Relaxed structures: ZnSiPSb

Biaxial strain was applied to ZnSiPSb in the (001) plane. Positive strain is tensile. Indices refer to the conventional cell of the ordered crystal (Cc). The atoms and the rest of the lattice relaxed, so that the only stress is the imposed one.

ZnSiPSb (Cc), relaxed in PBEsol+D3(BJ) (SIESTA):
{"group": "Cc", "cell": {"a": 7.996, "b": 8.0, "c": 6.721, "beta": 125.25}, "sites": [["P", "4a", 0.1313, 0.3835, 0.25], ["Sb", "4a", 0.1374, 0.124, 0.7503], ["Si", "4a", 0.0279, 0.3914, 0.4996], ["Zn", "4a", 0.485, 0.3486, 0.5001]]}

ZnSiPSb (Cc), -1.5% biaxial strain in the (001) plane, relaxed in r2SCAN (our DFT code):
{"group": "Cc", "cell": {"a": 7.975, "b": 7.98, "c": 6.827, "beta": 124.41}, "sites": [["P", "4a", 0.3701, 0.1171, 0.2501], ["Sb", "4a", 0.3617, 0.3736, 0.7498], ["Si", "4a", 0.4728, 0.1071, 0.0003], ["Zn", "4a", 0.0139, 0.148, 0.9998]]}

ZnSiPSb (Cc), -1.5% biaxial strain in the (001) plane, relaxed in PBEsol (our DFT code):
{"group": "Cc", "cell": {"a": 7.935, "b": 7.938, "c": 6.798, "beta": 124.32}, "sites": [["P", "4a", 0.131, 0.3821, 0.2498], ["Sb", "4a", 0.1376, 0.125, 0.7504], ["Si", "4a", 0.0275, 0.3927, 0.4998], ["Zn", "4a", 0.4854, 0.351, 0.5001]]}

ZnSiPSb (Cc), -1.5% biaxial strain in the (001) plane, relaxed in PBEsol+D3(BJ) (SIESTA):
{"group": "Cc", "cell": {"a": 7.877, "b": 7.88, "c": 6.758, "beta": 124.36}, "sites": [["P", "4a", 0.1319, 0.3836, 0.25], ["Sb", "4a", 0.1369, 0.123, 0.7503], ["Si", "4a", 0.028, 0.3913, 0.4995], ["Zn", "4a", 0.4847, 0.3478, 0.5003]]}

ZnSiPSb (Cc), -0.75% biaxial strain in the (001) plane, relaxed in r2SCAN (our DFT code):
{"group": "Cc", "cell": {"a": 8.035, "b": 8.04, "c": 6.814, "beta": 124.81}, "sites": [["P", "4a", 0.1296, 0.383, 0.2499], ["Sb", "4a", 0.1386, 0.1269, 0.7502], ["Si", "4a", 0.0271, 0.3929, 0.4997], ["Zn", "4a", 0.4863, 0.3523, 0.5002]]}

ZnSiPSb (Cc), -0.75% biaxial strain in the (001) plane, relaxed in PBEsol (our DFT code):
{"group": "Cc", "cell": {"a": 7.996, "b": 7.999, "c": 6.783, "beta": 124.74}, "sites": [["P", "4a", 0.3693, 0.1178, 0.2502], ["Sb", "4a", 0.3621, 0.3745, 0.7497], ["Si", "4a", 0.4726, 0.1073, 0.0002], ["Zn", "4a", 0.0145, 0.1487, 0.9999]]}

ZnSiPSb (Cc), -0.75% biaxial strain in the (001) plane, relaxed in PBEsol+D3(BJ) (SIESTA):
{"group": "Cc", "cell": {"a": 7.937, "b": 7.94, "c": 6.74, "beta": 124.81}, "sites": [["P", "4a", 0.1316, 0.3835, 0.25], ["Sb", "4a", 0.1371, 0.1234, 0.7503], ["Si", "4a", 0.0279, 0.3913, 0.4996], ["Zn", "4a", 0.4849, 0.3483, 0.5001]]}

ZnSiPSb (Cc), +0.75% biaxial strain in the (001) plane, relaxed in r2SCAN (our DFT code):
{"group": "Cc", "cell": {"a": 8.157, "b": 8.162, "c": 6.786, "beta": 125.63}, "sites": [["P", "4a", 0.129, 0.3834, 0.2499], ["Sb", "4a", 0.1391, 0.1278, 0.7502], ["Si", "4a", 0.0269, 0.3929, 0.4997], ["Zn", "4a", 0.4865, 0.3526, 0.5002]]}

ZnSiPSb (Cc), +0.75% biaxial strain in the (001) plane, relaxed in PBEsol (our DFT code):
{"group": "Cc", "cell": {"a": 8.117, "b": 8.119, "c": 6.752, "beta": 125.6}, "sites": [["P", "4a", 0.1302, 0.3825, 0.2499], ["Sb", "4a", 0.1383, 0.1264, 0.7503], ["Si", "4a", 0.0272, 0.3928, 0.4998], ["Zn", "4a", 0.4858, 0.3517, 0.5001]]}

ZnSiPSb (Cc), +0.75% biaxial strain in the (001) plane, relaxed in PBEsol+D3(BJ) (SIESTA):
{"group": "Cc", "cell": {"a": 8.057, "b": 8.06, "c": 6.704, "beta": 125.7}, "sites": [["P", "4a", 0.3691, 0.1165, 0.25], ["Sb", "4a", 0.3624, 0.3756, 0.7496], ["Si", "4a", 0.4722, 0.1085, 0.0003], ["Zn", "4a", 0.0149, 0.1511, 0.0001]]}

ZnSiPSb (Cc), +1.5% biaxial strain in the (001) plane, relaxed in r2SCAN (our DFT code):
{"group": "Cc", "cell": {"a": 8.218, "b": 8.223, "c": 6.772, "beta": 126.05}, "sites": [["P", "4a", 0.1286, 0.3836, 0.25], ["Sb", "4a", 0.1394, 0.1282, 0.7501], ["Si", "4a", 0.0269, 0.3929, 0.4997], ["Zn", "4a", 0.4866, 0.3528, 0.5001]]}

ZnSiPSb (Cc), +1.5% biaxial strain in the (001) plane, relaxed in PBEsol (our DFT code):
{"group": "Cc", "cell": {"a": 8.177, "b": 8.18, "c": 6.736, "beta": 126.03}, "sites": [["P", "4a", 0.1299, 0.3827, 0.2499], ["Sb", "4a", 0.1386, 0.1268, 0.7502], ["Si", "4a", 0.0272, 0.3928, 0.4998], ["Zn", "4a", 0.4859, 0.3518, 0.5]]}

ZnSiPSb (Cc), +1.5% biaxial strain in the (001) plane, relaxed in PBEsol+D3(BJ) (SIESTA):
{"group": "Cc", "cell": {"a": 8.117, "b": 8.12, "c": 6.686, "beta": 126.16}, "sites": [["P", "4a", 0.3694, 0.1165, 0.25], ["Sb", "4a", 0.3621, 0.375, 0.7497], ["Si", "4a", 0.4723, 0.1084, 0.0003], ["Zn", "4a", 0.0148, 0.1508, 0]]}

ZnSiPSb (Cc), +1.5% biaxial strain in the (001) plane, other dimensions held, relaxed in r2SCAN (our DFT code):
{"group": "Cc", "cell": {"a": 8.218, "b": 8.223, "c": 6.834, "beta": 125.62}, "sites": [["P", "4a", 0.1286, 0.3837, 0.25], ["Sb", "4a", 0.1395, 0.1282, 0.7502], ["Si", "4a", 0.0268, 0.3929, 0.4998], ["Zn", "4a", 0.4866, 0.3528, 0.5001]]}

ZnSiPSb (Cc), +1.5% biaxial strain in the (001) plane, other dimensions held, relaxed in PBEsol (our DFT code):
{"group": "Cc", "cell": {"a": 8.177, "b": 8.18, "c": 6.801, "beta": 125.57}, "sites": [["P", "4a", 0.1298, 0.3827, 0.2499], ["Sb", "4a", 0.1387, 0.1268, 0.7503], ["Si", "4a", 0.0271, 0.3928, 0.4998], ["Zn", "4a", 0.4859, 0.3519, 0.5]]}

ZnSiPSb (Cc), +1.5% biaxial strain in the (001) plane, other dimensions held, relaxed in PBEsol+D3(BJ) (SIESTA):
{"group": "Cc", "cell": {"a": 8.117, "b": 8.12, "c": 6.755, "beta": 125.65}, "sites": [["P", "4a", 0.3695, 0.1167, 0.2502], ["Sb", "4a", 0.3619, 0.3748, 0.7495], ["Si", "4a", 0.4722, 0.1082, 0.0003], ["Zn", "4a", 0.0149, 0.1504, 0.9999]]}
